Relaxed structures from a DFT study of Pd on Al's site in Al2O3 (R-3c)

They can include metastable forms and reference structures, such as a clean host or a free molecule. Learned potentials proposed many of the starting structures, and made any amorphous part.

A periodic cell (Al31O48Pd, charge -3), relaxed in HSE06:
80
Lattice="-4.7595 -8.2436 0 -9.5189 0 0 -4.7595 -2.7479 -8.6638" pbc="T T T"
Al -14.277 -8.249 -8.433
Al -9.535 -8.226 -8.414
Al -11.892 -4.109 -8.407
Al -7.14 -4.138 -8.41
Pd -4.729 -2.749 -7.667
O -13.454 -9.575 -7.588
O -8.375 -9.247 -7.587
O -15.834 -8.291 -7.585
O -11.182 -8.346 -7.581
O -13.54 -6.879 -7.586
O -8.779 -6.714 -7.588
O -10.951 -5.52 -7.587
O -6.218 -5.512 -7.58
O -13.358 -4.62 -7.585
O -8.826 -4.237 -7.587
O -11.156 -2.623 -7.58
O -6.814 -2.618 -7.595
Al -11.933 -6.875 -6.742
Al -7.119 -6.898 -6.741
Al -9.507 -2.716 -6.739
Al -9.519 -5.495 -6.272
Al -16.736 -9.67 -6.241
Al -11.813 -9.659 -6.244
Al -14.289 -5.408 -6.237
O -15.021 -9.728 -5.397
O -12.622 -8.15 -5.397
O -7.85 -8.112 -5.383
O -15.191 -6.86 -5.395
O -10.436 -6.862 -5.415
O -12.618 -5.636 -5.383
O -7.877 -5.608 -5.413
O -10.244 -4.02 -5.413
O -8.087 -2.744 -5.386
O -10.308 -9.646 -5.292
O -5.532 -4.109 -5.289
O -12.713 -2.736 -5.285
Al -14.277 -8.245 -4.555
Al -9.52 -8.239 -4.563
Al -11.893 -4.126 -4.56
Al -7.145 -4.126 -4.561
Al -4.759 -2.748 -4.309
Al -11.905 -6.877 -4.096
Al -7.131 -6.873 -4.094
Al -9.521 -2.739 -4.095
O -8.793 -6.966 -3.258
O -11.156 -5.389 -3.259
O -8.608 -4.132 -3.259
O -3.828 -4.119 -3.251
O -6.411 -2.868 -3.251
O -4.039 -1.255 -3.251
O -10.979 -8.212 -3.216
O -6.214 -8.245 -3.24
O -13.552 -6.982 -3.242
O -6.438 -5.403 -3.213
O -11.137 -2.873 -3.211
O -8.792 -1.259 -3.241
Al -9.519 -5.496 -2.407
Al -4.752 -5.482 -2.425
Al -7.129 -1.388 -2.424
Al -2.398 -1.375 -2.423
Al -9.53 -8.254 -1.946
Al -11.904 -4.107 -1.946
Al -7.126 -4.125 -1.945
Al -14.278 -8.245 -1.817
O -7.891 -8.358 -1.144
O -12.555 -8.341 -1.135
O -10.249 -6.753 -1.103
O -5.533 -6.708 -1.125
O -12.812 -5.476 -1.145
O -8.066 -5.5 -1.105
O -10.243 -4.239 -1.104
O -5.486 -4.222 -1.079
O -7.859 -2.654 -1.145
O -3.122 -2.64 -1.081
O -10.467 -1.438 -1.121
O -5.675 -1.381 -1.08
Al -7.197 -6.884 -0.221
Al -11.884 -6.811 -0.218
Al -9.48 -2.798 -0.217
Al -4.762 -2.743 -0.233

A periodic cell (Al31O48Pd, charge +1), relaxed in DD-RSH-CAM:
80
Lattice="-4.7595 -8.2436 0 -9.5189 0 0 -4.7595 -2.7479 -8.6638" pbc="T T T"
Al -14.275 -8.252 -8.426
Al -9.534 -8.225 -8.438
Al -7.148 -4.159 -8.438
Al -11.864 -4.125 -8.438
O -13.358 -9.628 -7.581
O -8.566 -9.568 -7.587
O -15.924 -8.354 -7.582
O -11.172 -8.373 -7.575
O -13.541 -6.768 -7.583
O -8.789 -6.758 -7.581
O -10.966 -5.504 -7.582
O -6.199 -5.501 -7.574
O -13.51 -4.29 -7.584
O -8.79 -4.245 -7.58
O -11.175 -2.631 -7.575
O -6.47 -2.649 -7.588
Al -11.881 -6.876 -6.739
Al -7.143 -6.866 -6.739
Al -9.521 -2.767 -6.738
Pd -4.757 -2.752 -6.65
Al -16.607 -9.584 -6.269
Al -11.953 -9.604 -6.269
Al -14.263 -5.565 -6.269
Al -9.515 -5.504 -6.258
O -14.993 -9.737 -5.41
O -10.281 -9.73 -5.384
O -12.631 -8.132 -5.411
O -7.861 -8.138 -5.412
O -15.201 -6.887 -5.41
O -10.439 -6.878 -5.413
O -12.622 -5.62 -5.412
O -7.862 -5.617 -5.413
O -5.471 -4.053 -5.383
O -10.244 -4.018 -5.414
O -8.061 -2.754 -5.412
O -12.793 -2.728 -5.382
Al -14.274 -8.251 -4.555
Al -9.495 -8.213 -4.551
Al -11.87 -4.167 -4.55
Al -7.18 -4.131 -4.551
Al -11.897 -6.889 -4.088
Al -7.125 -6.874 -4.088
Al -9.523 -2.748 -4.088
Al -4.755 -2.755 -3.976
O -10.963 -8.259 -3.254
O -6.404 -5.379 -3.255
O -11.176 -2.87 -3.254
O -6.209 -8.249 -3.243
O -13.546 -6.992 -3.242
O -8.781 -6.988 -3.247
O -11.169 -5.396 -3.247
O -8.595 -4.125 -3.247
O -3.827 -4.134 -3.237
O -6.412 -2.87 -3.237
O -8.79 -1.266 -3.243
O -4.025 -1.262 -3.237
Al -9.515 -5.503 -2.409
Al -4.755 -5.514 -2.402
Al -7.145 -1.377 -2.403
Al -2.367 -1.376 -2.402
Al -14.274 -8.252 -1.916
Al -9.512 -8.25 -1.914
Al -11.895 -4.134 -1.914
Al -7.138 -4.127 -1.915
O -12.621 -8.366 -1.075
O -7.861 -8.367 -1.081
O -10.238 -6.764 -1.086
O -5.484 -6.765 -1.076
O -12.821 -5.504 -1.08
O -8.064 -5.5 -1.086
O -10.243 -4.249 -1.085
O -5.483 -4.242 -1.082
O -7.863 -2.641 -1.081
O -3.106 -2.646 -1.083
O -10.44 -1.382 -1.075
O -5.678 -1.382 -1.082
Al -11.882 -6.876 -0.263
Al -7.142 -6.867 -0.263
Al -9.52 -2.766 -0.262
Al -4.755 -2.755 -0.233

A periodic cell (Al31O48Pd, net moment 1 μB), relaxed in DD-RSH-CAM:
80
Lattice="-4.7595 -8.2436 0 -9.5189 0 0 -4.7595 -2.7479 -8.6638" pbc="T T T"
Al -14.286 -8.235 -8.425
Al -9.531 -8.229 -8.438
Al -11.868 -4.121 -8.445
Al -7.168 -4.133 -8.441
O -13.408 -9.592 -7.58
O -8.527 -9.528 -7.617
O -11.176 -8.359 -7.587
O -15.915 -8.34 -7.58
O -13.545 -6.762 -7.584
O -8.791 -6.748 -7.586
O -10.971 -5.504 -7.588
O -6.209 -5.488 -7.579
O -13.498 -4.314 -7.618
O -8.814 -4.243 -7.589
O -11.177 -2.634 -7.572
O -6.616 -2.616 -7.646
Al -11.89 -6.874 -6.744
Al -7.139 -6.867 -6.744
Al -9.523 -2.751 -6.741
Pd -4.753 -2.757 -6.71
Al -11.941 -9.617 -6.298
Al -14.266 -5.535 -6.266
Al -9.515 -5.496 -6.264
Al -16.632 -9.609 -6.248
O -14.988 -9.733 -5.407
O -10.276 -9.715 -5.405
O -12.627 -8.13 -5.418
O -7.862 -8.127 -5.416
O -15.199 -6.88 -5.413
O -10.439 -6.871 -5.421
O -12.617 -5.613 -5.413
O -7.861 -5.611 -5.419
O -5.474 -4.073 -5.363
O -10.232 -4.016 -5.409
O -8.062 -2.749 -5.413
O -12.703 -2.707 -5.269
Al -14.272 -8.247 -4.568
Al -9.504 -8.224 -4.568
Al -7.155 -4.125 -4.563
Al -11.861 -4.143 -4.546
Al -11.897 -6.877 -4.098
Al -7.13 -6.871 -4.095
Al -4.724 -2.76 -4.05
Al -9.514 -2.744 -4.089
O -10.973 -8.25 -3.259
O -6.208 -8.245 -3.252
O -8.79 -6.977 -3.262
O -11.161 -5.388 -3.254
O -8.587 -4.125 -3.253
O -6.398 -2.867 -3.252
O -13.545 -6.987 -3.25
O -6.407 -5.387 -3.244
O -3.82 -4.132 -3.228
O -11.14 -2.868 -3.208
O -8.785 -1.258 -3.247
O -4.039 -1.252 -3.246
Al -9.514 -5.499 -2.41
Al -4.749 -5.505 -2.405
Al -7.139 -1.383 -2.414
Al -2.378 -1.368 -2.411
Al -14.276 -8.245 -1.919
Al -9.528 -8.244 -1.937
Al -11.893 -4.118 -1.918
Al -7.134 -4.129 -1.929
O -12.622 -8.361 -1.081
O -7.89 -8.362 -1.127
O -10.252 -6.757 -1.096
O -5.486 -6.76 -1.081
O -12.816 -5.489 -1.097
O -8.068 -5.498 -1.092
O -10.242 -4.241 -1.081
O -5.485 -4.238 -1.085
O -7.863 -2.644 -1.102
O -3.113 -2.634 -1.081
O -10.446 -1.366 -1.075
O -5.685 -1.379 -1.09
Al -7.165 -6.882 -0.267
Al -9.519 -2.751 -0.259
Al -11.892 -6.86 -0.25
Al -4.762 -2.752 -0.238

A periodic cell (Al31O48Pd, charge -1, net moment 2 μB), relaxed in DD-RSH-CAM:
80
Lattice="-4.7595 -8.2436 0 -9.5189 0 0 -4.7595 -2.7479 -8.6638" pbc="T T T"
Al -14.276 -8.245 -8.419
Al -9.515 -8.219 -8.438
Al -11.875 -4.137 -8.438
Al -7.16 -4.134 -8.438
O -8.461 -9.432 -7.653
O -13.451 -4.444 -7.652
O -6.637 -2.614 -7.653
O -13.405 -9.596 -7.577
O -11.163 -8.361 -7.578
O -15.881 -8.322 -7.577
O -13.541 -6.814 -7.577
O -8.779 -6.733 -7.589
O -10.957 -5.517 -7.589
O -6.211 -5.491 -7.578
O -8.813 -4.238 -7.588
O -11.175 -2.636 -7.579
Pd -4.757 -2.75 -6.796
Al -11.899 -6.88 -6.742
Al -7.127 -6.869 -6.741
Al -9.522 -2.742 -6.741
Al -16.657 -9.609 -6.265
Al -11.905 -9.625 -6.265
Al -14.267 -5.501 -6.265
Al -9.517 -5.497 -6.264
O -14.997 -9.731 -5.409
O -12.631 -8.128 -5.409
O -7.866 -8.122 -5.409
O -15.202 -6.879 -5.409
O -10.441 -6.864 -5.413
O -12.614 -5.617 -5.408
O -7.87 -5.616 -5.414
O -10.239 -4.014 -5.414
O -8.07 -2.755 -5.409
O -10.334 -9.665 -5.298
O -5.5 -4.123 -5.298
O -12.716 -2.706 -5.298
Al -14.276 -8.246 -4.574
Al -9.521 -8.229 -4.559
Al -11.88 -4.127 -4.559
Al -7.148 -4.136 -4.559
Al -11.901 -6.871 -4.095
Al -7.135 -6.875 -4.095
Al -9.514 -2.745 -4.096
Al -4.757 -2.749 -4.127
O -8.796 -6.977 -3.26
O -11.159 -5.379 -3.26
O -8.594 -4.133 -3.26
O -10.988 -8.222 -3.214
O -6.211 -8.247 -3.249
O -13.551 -6.984 -3.248
O -6.421 -5.408 -3.214
O -3.82 -4.115 -3.241
O -11.14 -2.859 -3.214
O -6.408 -2.877 -3.24
O -8.788 -1.257 -3.249
O -4.043 -1.253 -3.24
Al -9.516 -5.497 -2.407
Al -4.743 -5.492 -2.413
Al -7.14 -1.391 -2.413
Al -2.389 -1.366 -2.413
Al -14.276 -8.245 -1.914
Al -9.534 -8.247 -1.936
Al -11.89 -4.107 -1.936
Al -7.127 -4.137 -1.937
O -12.628 -8.365 -1.073
O -7.893 -8.359 -1.132
O -10.248 -6.753 -1.091
O -5.48 -6.76 -1.074
O -12.805 -5.473 -1.132
O -8.065 -5.503 -1.091
O -10.237 -4.238 -1.091
O -5.478 -4.238 -1.082
O -7.852 -2.662 -1.132
O -3.109 -2.631 -1.082
O -10.443 -1.369 -1.073
O -5.685 -1.382 -1.082
Al -7.165 -6.883 -0.252
Al -11.893 -6.841 -0.252
Al -9.492 -2.767 -0.252
Al -4.757 -2.75 -0.235

A periodic cell (Al31O48Pd, charge -2, net moment 1 μB), relaxed in DD-RSH-CAM:
80
Lattice="-4.7595 -8.2436 0 -9.5189 0 0 -4.7595 -2.7479 -8.6638" pbc="T T T"
Al -14.276 -8.227 -8.42
Al -9.512 -8.231 -8.426
Al -11.874 -4.13 -8.429
Al -7.17 -4.139 -8.426
O -13.42 -4.481 -7.657
O -13.45 -9.56 -7.57
O -8.393 -9.356 -7.646
O -11.167 -8.364 -7.579
O -15.849 -8.297 -7.584
O -13.536 -6.822 -7.58
O -8.779 -6.729 -7.588
O -10.958 -5.526 -7.592
O -6.213 -5.49 -7.577
O -8.838 -4.248 -7.588
O -11.169 -2.639 -7.572
O -6.801 -2.625 -7.634
Pd -4.768 -2.727 -7.017
Al -11.909 -6.881 -6.741
Al -7.117 -6.885 -6.742
Al -9.515 -2.727 -6.74
Al -11.881 -9.649 -6.262
Al -9.516 -5.498 -6.268
Al -14.265 -5.45 -6.263
Al -16.704 -9.653 -6.245
O -15.003 -9.734 -5.399
O -12.626 -8.133 -5.406
O -7.86 -8.117 -5.4
O -15.197 -6.872 -5.405
O -10.439 -6.866 -5.415
O -12.609 -5.621 -5.401
O -7.868 -5.613 -5.413
O -10.235 -4.021 -5.407
O -8.081 -2.754 -5.39
O -10.325 -9.658 -5.31
O -5.5 -4.142 -5.265
O -12.664 -2.697 -5.205
Al -14.278 -8.246 -4.58
Al -9.521 -8.241 -4.566
Al -7.136 -4.133 -4.558
Al -11.874 -4.132 -4.547
Al -4.743 -2.757 -4.226
Al -11.902 -6.873 -4.098
Al -7.135 -6.874 -4.098
Al -9.514 -2.746 -4.092
O -8.8 -6.973 -3.266
O -11.152 -5.384 -3.26
O -8.591 -4.14 -3.259
O -10.994 -8.219 -3.211
O -6.209 -8.247 -3.248
O -13.551 -6.985 -3.245
O -6.425 -5.421 -3.194
O -3.81 -4.119 -3.232
O -11.113 -2.863 -3.172
O -6.405 -2.88 -3.247
O -8.788 -1.255 -3.243
O -4.052 -1.248 -3.242
Al -9.514 -5.5 -2.405
Al -4.736 -5.486 -2.414
Al -7.134 -1.4 -2.418
Al -2.398 -1.365 -2.419
Al -9.539 -8.254 -1.949
Al -14.274 -8.246 -1.901
Al -11.889 -4.103 -1.935
Al -7.121 -4.141 -1.942
O -7.904 -8.358 -1.156
O -7.85 -2.667 -1.151
O -12.62 -8.359 -1.068
O -10.249 -6.755 -1.102
O -5.483 -6.766 -1.06
O -12.801 -5.471 -1.145
O -8.066 -5.505 -1.091
O -10.23 -4.235 -1.09
O -5.476 -4.244 -1.078
O -3.111 -2.629 -1.075
O -10.446 -1.367 -1.062
O -5.69 -1.385 -1.079
Al -7.191 -6.896 -0.238
Al -11.876 -6.82 -0.238
Al -9.48 -2.767 -0.241
Al -4.762 -2.755 -0.231

A periodic cell (Al31O48Pd, charge -3), relaxed in DD-RSH-CAM:
80
Lattice="-4.7595 -8.2436 0 -9.5189 0 0 -4.7595 -2.7479 -8.6638" pbc="T T T"
Al -14.277 -8.246 -8.434
Al -9.528 -8.229 -8.411
Al -11.889 -4.118 -8.408
Al -7.146 -4.135 -8.411
O -13.467 -9.575 -7.598
O -8.356 -9.246 -7.607
O -11.179 -8.353 -7.578
O -15.83 -8.279 -7.596
O -13.53 -6.883 -7.599
O -8.779 -6.713 -7.586
O -10.947 -5.523 -7.585
O -6.212 -5.505 -7.578
O -13.357 -4.627 -7.606
O -8.83 -4.242 -7.585
Pd -4.747 -2.743 -7.586
O -11.165 -2.626 -7.578
O -6.839 -2.612 -7.61
Al -11.935 -6.88 -6.745
Al -7.112 -6.896 -6.744
Al -9.51 -2.712 -6.743
Al -9.519 -5.496 -6.27
Al -16.746 -9.674 -6.244
Al -11.806 -9.667 -6.246
Al -14.285 -5.393 -6.243
O -15.018 -9.732 -5.401
O -12.62 -8.144 -5.401
O -7.85 -8.113 -5.386
O -15.195 -6.859 -5.4
O -10.439 -6.865 -5.412
O -12.619 -5.634 -5.386
O -7.874 -5.61 -5.411
O -10.244 -4.016 -5.412
O -8.087 -2.744 -5.386
O -10.317 -9.643 -5.273
O -5.529 -4.114 -5.271
O -12.71 -2.731 -5.268
Al -14.277 -8.245 -4.568
Al -9.521 -8.237 -4.556
Al -11.891 -4.125 -4.556
Al -7.144 -4.128 -4.556
Al -4.76 -2.748 -4.309
Al -11.906 -6.875 -4.1
Al -7.132 -6.874 -4.099
Al -9.52 -2.739 -4.098
O -8.797 -6.967 -3.263
O -11.154 -5.385 -3.264
O -8.604 -4.134 -3.264
O -10.984 -8.211 -3.208
O -6.211 -8.245 -3.246
O -13.553 -6.986 -3.246
O -6.435 -5.406 -3.208
O -3.82 -4.122 -3.248
O -11.137 -2.87 -3.206
O -6.419 -2.874 -3.246
O -8.793 -1.256 -3.246
O -4.04 -1.247 -3.247
Al -9.518 -5.496 -2.409
Al -4.745 -5.484 -2.42
Al -7.134 -1.392 -2.418
Al -2.398 -1.369 -2.419
Al -9.534 -8.255 -1.948
Al -11.901 -4.104 -1.948
Al -7.123 -4.129 -1.948
Al -14.279 -8.245 -1.842
O -7.898 -8.357 -1.153
O -12.806 -5.471 -1.153
O -7.855 -2.662 -1.153
O -12.579 -8.353 -1.115
O -10.251 -6.751 -1.109
O -5.515 -6.72 -1.114
O -8.066 -5.505 -1.11
O -10.239 -4.236 -1.111
O -5.481 -4.229 -1.077
O -3.118 -2.634 -1.079
O -10.463 -1.416 -1.11
O -5.681 -1.383 -1.077
Al -7.203 -6.887 -0.224
Al -11.879 -6.805 -0.222
Al -9.474 -2.801 -0.222
Al -4.76 -2.746 -0.231

A periodic cell (Al31O48Pd, charge -3), relaxed in r2SCAN:
80
Lattice="-4.7595 -8.2436 0 -9.5189 0 0 -4.7595 -2.7479 -8.6638" pbc="T T T"
Al -14.276 -8.246 -8.437
Al -9.54 -8.235 -8.411
Al -11.888 -4.105 -8.407
Al -7.135 -4.143 -8.41
O -13.462 -9.576 -7.595
O -8.368 -9.253 -7.595
O -15.833 -8.284 -7.595
O -11.188 -8.344 -7.58
O -13.534 -6.876 -7.596
O -8.78 -6.721 -7.588
O -10.954 -5.52 -7.587
O -6.216 -5.518 -7.579
O -13.358 -4.612 -7.594
O -8.824 -4.239 -7.588
Pd -4.748 -2.74 -7.581
O -11.151 -2.623 -7.58
O -6.828 -2.62 -7.598
Al -11.936 -6.874 -6.742
Al -7.118 -6.901 -6.742
Al -9.504 -2.715 -6.741
Al -9.519 -5.495 -6.273
Al -16.741 -9.678 -6.244
Al -11.804 -9.661 -6.247
Al -14.29 -5.394 -6.242
O -15.02 -9.727 -5.402
O -12.624 -8.148 -5.403
O -7.849 -8.119 -5.385
O -15.189 -6.86 -5.403
O -10.435 -6.861 -5.412
O -12.625 -5.632 -5.384
O -7.878 -5.608 -5.411
O -10.244 -4.02 -5.411
O -8.081 -2.739 -5.386
O -10.312 -9.644 -5.279
O -5.531 -4.111 -5.279
O -12.711 -2.734 -5.276
Al -14.278 -8.244 -4.566
Al -9.516 -8.235 -4.559
Al -11.893 -4.13 -4.558
Al -7.149 -4.124 -4.558
Al -4.759 -2.749 -4.304
Al -11.906 -6.878 -4.099
Al -7.129 -6.873 -4.099
Al -9.52 -2.738 -4.099
O -8.792 -6.966 -3.263
O -11.155 -5.389 -3.263
O -8.609 -4.133 -3.262
O -10.983 -8.21 -3.21
O -6.213 -8.245 -3.242
O -13.551 -6.984 -3.243
O -6.438 -5.407 -3.21
O -3.828 -4.116 -3.248
O -11.134 -2.872 -3.209
O -6.408 -2.87 -3.248
O -8.792 -1.258 -3.242
O -4.041 -1.257 -3.249
Al -9.519 -5.497 -2.41
Al -4.75 -5.481 -2.423
Al -7.13 -1.391 -2.422
Al -2.398 -1.375 -2.423
Al -9.531 -8.255 -1.946
Al -11.903 -4.105 -1.946
Al -7.123 -4.126 -1.947
Al -14.278 -8.244 -1.831
O -7.892 -8.356 -1.149
O -12.565 -8.345 -1.125
O -10.251 -6.754 -1.108
O -5.529 -6.711 -1.123
O -12.809 -5.476 -1.15
O -8.063 -5.503 -1.11
O -10.241 -4.235 -1.109
O -5.485 -4.225 -1.077
O -7.859 -2.657 -1.15
O -3.12 -2.639 -1.078
O -10.463 -1.432 -1.12
O -5.676 -1.381 -1.078
Al -7.198 -6.886 -0.224
Al -11.882 -6.81 -0.223
Al -9.477 -2.795 -0.222
Al -4.761 -2.746 -0.23

A periodic cell (Al31O48Pd, charge -2, atomic moments summing to 1 μB), relaxed in r2SCAN:
80
Lattice="-4.7595 -8.2436 0 -9.5189 0 0 -4.7595 -2.7479 -8.6638" pbc="T T T"
Al -14.266 -8.255 -8.421
Al -9.525 -8.209 -8.426
Al -11.891 -4.124 -8.425
Al -7.153 -4.145 -8.43
O -6.683 -2.628 -7.652
O -13.414 -9.601 -7.579
O -8.4 -9.28 -7.623
O -11.171 -8.353 -7.579
O -15.834 -8.303 -7.568
O -13.541 -6.853 -7.581
O -8.78 -6.709 -7.59
O -10.964 -5.515 -7.589
O -6.225 -5.503 -7.574
O -13.421 -4.541 -7.638
O -8.819 -4.23 -7.593
O -11.172 -2.631 -7.58
Pd -4.733 -2.751 -7.03
Al -11.922 -6.877 -6.742
Al -7.127 -6.885 -6.739
Al -9.521 -2.735 -6.74
Al -11.859 -9.652 -6.263
Al -16.696 -9.62 -6.263
Al -9.523 -5.496 -6.268
Al -14.291 -5.434 -6.246
O -15.011 -9.729 -5.408
O -12.631 -8.14 -5.408
O -7.862 -8.118 -5.388
O -15.202 -6.871 -5.402
O -10.441 -6.866 -5.413
O -12.624 -5.623 -5.401
O -7.885 -5.613 -5.405
O -10.249 -4.016 -5.415
O -8.076 -2.754 -5.402
O -10.356 -9.653 -5.263
O -12.72 -2.719 -5.314
O -5.523 -4.178 -5.199
Al -14.28 -8.242 -4.581
Al -9.526 -8.238 -4.559
Al -11.896 -4.127 -4.567
Al -7.164 -4.137 -4.546
Al -4.777 -2.759 -4.228
Al -11.906 -6.873 -4.099
Al -7.139 -6.875 -4.091
Al -9.521 -2.742 -4.099
O -8.805 -6.974 -3.257
O -11.158 -5.382 -3.265
O -8.612 -4.135 -3.258
O -11.003 -8.21 -3.195
O -6.214 -8.249 -3.243
O -13.556 -6.984 -3.247
O -6.446 -5.432 -3.171
O -3.821 -4.105 -3.243
O -11.139 -2.856 -3.214
O -6.416 -2.879 -3.232
O -8.793 -1.258 -3.246
O -4.051 -1.263 -3.248
Al -9.525 -5.499 -2.405
Al -4.745 -5.484 -2.421
Al -7.141 -1.396 -2.415
Al -2.403 -1.368 -2.42
Al -14.282 -8.246 -1.896
Al -9.542 -8.25 -1.941
Al -11.899 -4.101 -1.947
Al -7.13 -4.136 -1.933
O -12.804 -5.467 -1.153
O -12.632 -8.353 -1.065
O -7.899 -8.355 -1.145
O -10.255 -6.755 -1.09
O -5.484 -6.757 -1.066
O -8.068 -5.508 -1.089
O -10.247 -4.236 -1.101
O -5.483 -4.231 -1.077
O -7.862 -2.664 -1.142
O -3.117 -2.629 -1.081
O -10.444 -1.384 -1.073
O -5.69 -1.378 -1.079
Al -7.17 -6.89 -0.245
Al -11.898 -6.816 -0.236
Al -9.492 -2.791 -0.239
Al -4.765 -2.742 -0.233
